Relaxed structures: Sr2SnO4

In Sr2SnO4, one Sn atom in 4 was replaced by Cd or Te. All runs used one cell of 28 atoms, in which the atoms and the lattice relaxed.

Sr2SnO4 (P42/ncm), relaxed in r2SCAN+D3(BJ)-ATM:
{"group": "P4_2/ncm", "origin": 2, "cell": {"a": 5.756, "c": 12.481}, "sites": [["O", "4a", 0.25, 0.75, 0], ["O", "4e", 0.25, 0.25, 0.0246], ["O", "8i", 0.036, 0.036, 0.837], ["Sn", "4d", 0, 0, 0], ["Sr", "8i", 0.0113, 0.0113, 0.3531]]}

Cd substituting for Sn in Sr2SnO4 (P42/ncm), 1 in 4, spin-polarized, relaxed in r2SCAN:
{"group": "C2/m", "cell": {"a": 8.202, "b": 8.246, "c": 12.493, "beta": 90.05}, "sites": [["Cd", "2a", 0, 0, 0], ["O", "4g", 0, 0.255, 0], ["O", "4h", 0, 0.251, 0.5], ["O", "4i", 0.0416, 0.5, 0.8368], ["O", "4i", 0.0509, 0, 0.1718], ["O", "4i", 0.2428, 0.5, 0.0356], ["O", "4i", 0.2498, 0, 0.4749], ["O", "8j", 0.2499, 0.289, 0.3378], ["Sn", "2b", 0, 0.5, 0], ["Sn", "4f", 0.25, 0.25, 0.5], ["Sr", "4i", 0.0129, 0.5, 0.3543], ["Sr", "4i", 0.0141, 0, 0.644], ["Sr", "8j", 0.249, 0.2367, 0.1462]]}

Cd substituting for Sn in Sr2SnO4 (P42/ncm), 1 in 4, spin-polarized, relaxed in PBEsol (doubtful):
{"group": "C2/m", "cell": {"a": 8.242, "b": 8.274, "c": 12.268, "beta": 90.14}, "sites": [["Cd", "2a", 0, 0, 0], ["O", "4g", 0, 0.2554, 0], ["O", "4h", 0, 0.2515, 0.5], ["O", "4i", 0.0507, 0.5, 0.8346], ["O", "4i", 0.0517, 0, 0.1679], ["O", "4i", 0.2414, 0.5, 0.0388], ["O", "4i", 0.2479, 0, 0.4695], ["O", "8j", 0.2495, 0.2959, 0.3359], ["Sn", "2b", 0, 0.5, 0], ["Sn", "4f", 0.25, 0.25, 0.5], ["Sr", "4i", 0.0155, 0.5, 0.354], ["Sr", "4i", 0.018, 0, 0.6452], ["Sr", "8j", 0.2494, 0.2339, 0.1445]]}

Cd substituting for Sn in Sr2SnO4 (P42/ncm), 1 in 4, spin-polarized, relaxed in r2SCAN+D3(BJ)-ATM:
{"group": "C2/m", "cell": {"a": 8.178, "b": 8.225, "c": 12.466, "beta": 90.04}, "sites": [["Cd", "2a", 0, 0, 0], ["O", "4g", 0, 0.2547, 0], ["O", "4h", 0, 0.251, 0.5], ["O", "4i", 0.0413, 0.5, 0.8367], ["O", "4i", 0.0507, 0, 0.1718], ["O", "4i", 0.2431, 0.5, 0.0361], ["O", "4i", 0.2499, 0, 0.4749], ["O", "8j", 0.2499, 0.2887, 0.3375], ["Sn", "2b", 0, 0.5, 0], ["Sn", "4f", 0.25, 0.25, 0.5], ["Sr", "4i", 0.0127, 0.5, 0.3541], ["Sr", "4i", 0.0137, 0, 0.6441], ["Sr", "8j", 0.2491, 0.2369, 0.1463]]}

Te substituting for Sn in Sr2SnO4 (P42/ncm), 1 in 4, relaxed in r2SCAN:
{"group": "C2/m", "cell": {"a": 8.267, "b": 8.282, "c": 12.493, "beta": 90.02}, "sites": [["O", "4g", 0, 0.254, 0], ["O", "4h", 0, 0.25, 0.5], ["O", "4i", 0.0468, 0.5, 0.8363], ["O", "4i", 0.0501, 0, 0.1709], ["O", "4i", 0.2451, 0.5, 0.0337], ["O", "4i", 0.2495, 0.5, 0.527], ["O", "8j", 0.2499, 0.2082, 0.6614], ["Sn", "2b", 0, 0.5, 0], ["Sn", "4f", 0.25, 0.25, 0.5], ["Sr", "4i", 0.0136, 0.5, 0.3542], ["Sr", "4i", 0.0144, 0, 0.6427], ["Sr", "8j", 0.2493, 0.2657, 0.85], ["Te", "2a", 0, 0, 0]]}

Te substituting for Sn in Sr2SnO4 (P42/ncm), 1 in 4, relaxed in PBEsol:
{"group": "C2/m", "cell": {"a": 8.281, "b": 8.297, "c": 12.343, "beta": 90.01}, "sites": [["O", "4g", 0, 0.2535, 0], ["O", "4h", 0, 0.2498, 0.5], ["O", "4i", 0.0518, 0.5, 0.1649], ["O", "4i", 0.0553, 0, 0.8286], ["O", "4i", 0.2455, 0.5, 0.9626], ["O", "4i", 0.2493, 0.5, 0.4684], ["O", "8j", 0.2499, 0.2023, 0.3373], ["Sn", "2b", 0, 0.5, 0], ["Sn", "4f", 0.25, 0.25, 0.5], ["Sr", "4i", 0.0165, 0.5, 0.6457], ["Sr", "4i", 0.0168, 0, 0.3572], ["Sr", "8j", 0.2491, 0.2682, 0.1498], ["Te", "2a", 0, 0, 0]]}

Te substituting for Sn in Sr2SnO4 (P42/ncm), 1 in 4, relaxed in r2SCAN+D3(BJ)-ATM:
{"group": "C2/m", "cell": {"a": 8.241, "b": 8.258, "c": 12.47, "beta": 90.03}, "sites": [["O", "4g", 0, 0.254, 0], ["O", "4h", 0, 0.2501, 0.5], ["O", "4i", 0.0467, 0.5, 0.8361], ["O", "4i", 0.0499, 0, 0.1711], ["O", "4i", 0.2451, 0.5, 0.0338], ["O", "4i", 0.2495, 0.5, 0.527], ["O", "8j", 0.25, 0.2084, 0.6616], ["Sn", "2b", 0, 0.5, 0], ["Sn", "4f", 0.25, 0.25, 0.5], ["Sr", "4i", 0.0132, 0.5, 0.3541], ["Sr", "4i", 0.0142, 0, 0.6427], ["Sr", "8j", 0.2493, 0.2654, 0.85], ["Te", "2a", 0, 0, 0]]}

Te substituting for Sn in Sr2SnO4 (P42/ncm), 1 in 4, relaxed in HSE06:
{"group": "C2/m", "cell": {"a": 8.273, "b": 8.285, "c": 12.427, "beta": 90.02}, "sites": [["O", "4g", 0, 0.2538, 0], ["O", "4h", 0, 0.2498, 0.5], ["O", "4i", 0.0487, 0.5, 0.1636], ["O", "4i", 0.0519, 0, 0.8299], ["O", "4i", 0.2454, 0.5, 0.9659], ["O", "4i", 0.2494, 0.5, 0.4713], ["O", "8j", 0.2499, 0.2056, 0.3388], ["Sn", "2b", 0, 0.5, 0], ["Sn", "4f", 0.25, 0.25, 0.5], ["Sr", "4i", 0.0155, 0.5, 0.6458], ["Sr", "4i", 0.0159, 0, 0.3571], ["Sr", "8j", 0.2491, 0.2673, 0.1501], ["Te", "2a", 0, 0, 0]]}
